Relaxed structures: Pt2NiCu9

One point defect at a time was put into Pt2NiCu9: Ni-on-Cu antisite (site 2 of 4); Cu vacancy (site 3 of 4); B interstitial. The perfect cell has 24 atoms. Its lattice was held, and the atoms relaxed.

Pt2NiCu9 (Cmmm), relaxed in PBEsol:
{"group": "Cmmm", "cell": {"a": 5.137, "b": 15.409, "c": 3.614}, "sites": [["Cu", "2b", 0, 0.5, 0], ["Cu", "4f", 0.25, 0.25, 0.5], ["Cu", "4i", 0, 0.1633, 0], ["Cu", "8q", 0.2427, 0.08, 0.5], ["Ni", "2a", 0, 0, 0], ["Pt", "4i", 0, 0.3345, 0]]}

A neutral Ni-on-Cu antisite (site 2 of 4) in Pt2NiCu9 (Cmmm), 24-atom cell, relaxed in r2SCAN:
{"group": "C2/m", "cell": {"a": 10.312, "b": 7.265, "c": 8.154, "beta": 108.43}, "sites": [["Cu", "2d", 0, 0.5, 0.5], ["Cu", "4e", 0.25, 0.25, 0], ["Cu", "4i", 0.0802, 0, 0.8386], ["Cu", "4i", 0.0814, 0.5, 0.8399], ["Cu", "4i", 0.1606, 0.5, 0.16], ["Cu", "4i", 0.1613, 0, 0.1585], ["Cu", "4i", 0.2488, 0, 0.4985], ["Cu", "8j", 0.0819, 0.2486, 0.3271], ["Ni", "2c", 0, 0, 0.5], ["Ni", "4g", 0, 0.2504, 0], ["Pt", "8j", 0.1667, 0.249, 0.6688]]}

A neutral Ni-on-Cu antisite (site 2 of 4) in Pt2NiCu9 (Cmmm), 24-atom cell, relaxed in PBEsol:
{"group": "C2/m", "cell": {"a": 10.275, "b": 7.229, "c": 8.122, "beta": 108.44}, "sites": [["Cu", "2d", 0, 0.5, 0.5], ["Cu", "4e", 0.25, 0.25, 0], ["Cu", "4i", 0.0804, 0, 0.8384], ["Cu", "4i", 0.0815, 0.5, 0.8396], ["Cu", "4i", 0.1609, 0.5, 0.1603], ["Cu", "4i", 0.1615, 0, 0.1589], ["Cu", "4i", 0.2489, 0, 0.4986], ["Cu", "8j", 0.0819, 0.2487, 0.3273], ["Ni", "2c", 0, 0, 0.5], ["Ni", "4g", 0, 0.2503, 0], ["Pt", "8j", 0.1668, 0.2491, 0.6686]]}

A neutral Cu vacancy (site 3 of 4) in Pt2NiCu9 (Cmmm), 24-atom cell, relaxed in r2SCAN:
23
Lattice="5.1561 0 3.6325 -5.1561 0 3.6325 2.578 -7.7352 0" pbc="T T T"
Ni 2.574 -7.728 0.005
Cu 1.318 -6.499 1.816
Cu 3.82 -6.49 1.816
Cu 1.291 -3.881 1.816
Cu -1.251 -1.237 1.816
Cu 1.258 -1.224 1.816
Cu 0.006 -7.725 3.638
Ni 2.574 -7.728 3.628
Cu 5.162 -7.725 3.627
Cu -2.589 -5.225 3.62
Cu 2.567 -5.225 3.645
Pt 5.167 -5.197 3.606
Pt -2.572 -2.557 3.636
Pt 2.584 -2.557 3.629
Cu 0.003 -2.524 3.641
Cu 5.159 -2.524 3.624
Pt 0.011 -5.197 3.659
Cu 3.794 -6.507 5.449
Cu -1.28 -3.869 5.449
Cu 1.3 -3.882 5.449
Cu 3.874 -3.897 5.449
Cu -1.248 -1.169 5.449
Cu 1.242 -1.228 5.449

A neutral Cu vacancy (site 3 of 4) in Pt2NiCu9 (Cmmm), 24-atom cell, relaxed in PBEsol:
23
Lattice="5.1374 0 3.6145 -5.1374 0 3.6145 2.5687 -7.7046 0" pbc="T T T"
Cu 1.31 -6.47 1.807
Cu 3.807 -6.464 1.807
Cu -1.273 -3.881 1.807
Cu 1.286 -3.867 1.807
Cu -1.25 -1.234 1.807
Cu 1.252 -1.224 1.807
Cu 0.004 -7.695 3.622
Ni 2.561 -7.695 3.613
Cu 5.142 -7.695 3.607
Ni 7.698 -7.695 3.616
Cu -2.578 -5.202 3.6
Pt 0.013 -5.175 3.645
Cu 2.56 -5.202 3.629
Pt 5.15 -5.175 3.584
Pt -2.562 -2.549 3.619
Cu 0.003 -2.517 3.623
Pt 2.575 -2.549 3.61
Cu 5.14 -2.517 3.606
Cu 3.786 -6.477 5.422
Cu -1.277 -3.853 5.422
Cu 1.298 -3.865 5.422
Cu -1.246 -1.168 5.422
Cu 1.24 -1.224 5.422

A neutral B interstitial in Pt2NiCu9 (Cmmm), 24-atom cell, relaxed in r2SCAN:
25
Lattice="5.1561 0 3.6325 -5.1561 0 3.6325 2.578 -7.7352 0" pbc="T T T"
Cu 1.279 -6.446 1.669
Cu 3.767 -6.445 1.831
Cu 1.235 -3.788 1.813
Cu 3.826 -3.779 1.823
Cu -1.31 -1.188 1.823
Cu 1.184 -1.216 1.808
Cu 5.092 -7.682 3.633
Ni 7.676 -7.707 3.633
B 1.308 -6.516 3.633
Cu -2.613 -5.134 3.633
Pt -0.084 -5.092 3.633
Pt 5.108 -5.088 3.633
Cu 2.598 -5.029 3.633
Pt -2.622 -2.537 3.633
Cu -0.054 -2.491 3.633
Pt 2.519 -2.468 3.633
Cu 5.099 -2.461 3.633
Cu -2.779 -0.036 3.633
Ni 0.039 -0.035 3.633
Cu 3.767 -6.445 5.434
Cu 3.826 -3.779 5.442
Cu -1.31 -1.188 5.442
Cu 1.235 -3.788 5.452
Cu 1.184 -1.216 5.457
Cu 1.279 -6.446 5.596

A neutral B interstitial in Pt2NiCu9 (Cmmm), 24-atom cell, relaxed in PBEsol:
25
Lattice="5.1374 0 3.6145 -5.1374 0 3.6145 2.5687 -7.7046 0" pbc="T T T"
Cu 1.272 -6.417 1.663
Cu 3.754 -6.417 1.823
Cu 1.232 -3.776 1.806
Cu 3.812 -3.764 1.815
Cu -1.308 -1.181 1.818
Cu 1.183 -1.214 1.798
Cu 5.076 -7.651 3.614
Ni 7.648 -7.676 3.614
B 1.303 -6.491 3.614
Cu -2.606 -5.112 3.614
Pt -0.088 -5.07 3.614
Pt 5.088 -5.065 3.614
Cu 2.587 -5.011 3.614
Pt -2.614 -2.528 3.614
Cu -0.054 -2.483 3.614
Pt 2.511 -2.458 3.614
Cu 5.08 -2.453 3.614
Cu -2.767 -0.035 3.614
Ni 0.046 -0.039 3.614
Cu 3.754 -6.417 5.406
Cu 1.232 -3.776 5.423
Cu 3.812 -3.764 5.414
Cu -1.308 -1.181 5.411
Cu 1.183 -1.214 5.431
Cu 1.272 -6.417 5.566
